Crystal record: K2PbBr6 (P4/mnc)

This crystal was derived from K2SnBr6 (P4/mnc) by replacing Sn by Pb.

Method
VASP relaxed the cell in r2SCAN, with PBE PAW potentials (K_sv, Br, Pb_d), a 500 eV cutoff, Gaussian smearing of 0.02 eV. That geometry also served for the hybrid HSE06@PBE (GPAW). A copy was also relaxed with PBE (VASP).

Computing times, on virtual CPUs of a shared server
Method | k-points | One run
r2SCAN (VASP) | 3×3×2 | not given
r2SCAN (GPAW) | 3×3×2 | 23 min on 8 CPUs
PBE (VASP) | 3×3×2 | not given
LAK (VASP) | 3×3×2 | not given
HSE06@PBE (GPAW) | 2×2×1 | 1.7 min on 6 CPUs
One run is the wall time to compute the 18-atom cell from scratch, at fixed geometry with those k-points, plus any analysis of its bands, orbitals and charges, which differs between methods.

A machine-learned potential finds that this structure, once disturbed, distorts and gains at least 12 meV per atom. Spin-orbit coupling is left out of the properties listed below, though the crystal holds Pb. The formation energy's elemental references include the Br2 molecule.

Properties
Method | Band gap (eV) | Formation energy (eV/atom) | Volume per atom (Å³) | Harmonic-mean electron mass (m_e)
r2SCAN | 0.95 | −1.345 | 34.13 | 0.433
HSE06@PBE | 1.53 | n/a | n/a | n/a
PBE | 0.67 | −1.144 | 36.30 | 0.427

In r2SCAN the gap is direct; the valence edge is mainly Br p; the conduction edge is mainly Br p and Pb s.

Stability
At 0 K, the machine-learned potential PET-MAD-S 1.6 finds no imaginary vibration in a supercell of 72 atoms.

Structure
The crystal is tetragonal (P4/mnc). Its primitive cell in extended XYZ format, in Å:
18
Lattice="7.3692 0 0 0 0 -7.3692 0 11.314 0" pbc="T T T"
K 0 8.485 -3.685
K 3.685 8.485 0
K 0 2.828 -3.685
K 3.685 2.828 0
Br 0 2.741 0
Br 3.685 2.916 -3.685
Br 0 8.573 0
Br 3.685 8.398 -3.685
Br 1.452 0 -5.077
Br 5.977 5.657 -2.233
Br 5.917 0 -2.292
Br 1.393 5.657 -5.136
Br 2.233 5.657 -1.393
Br 5.136 5.657 -5.977
Br 2.292 0 -1.452
Br 5.077 0 -5.917
Pb 0 0 0
Pb 3.685 5.657 -3.685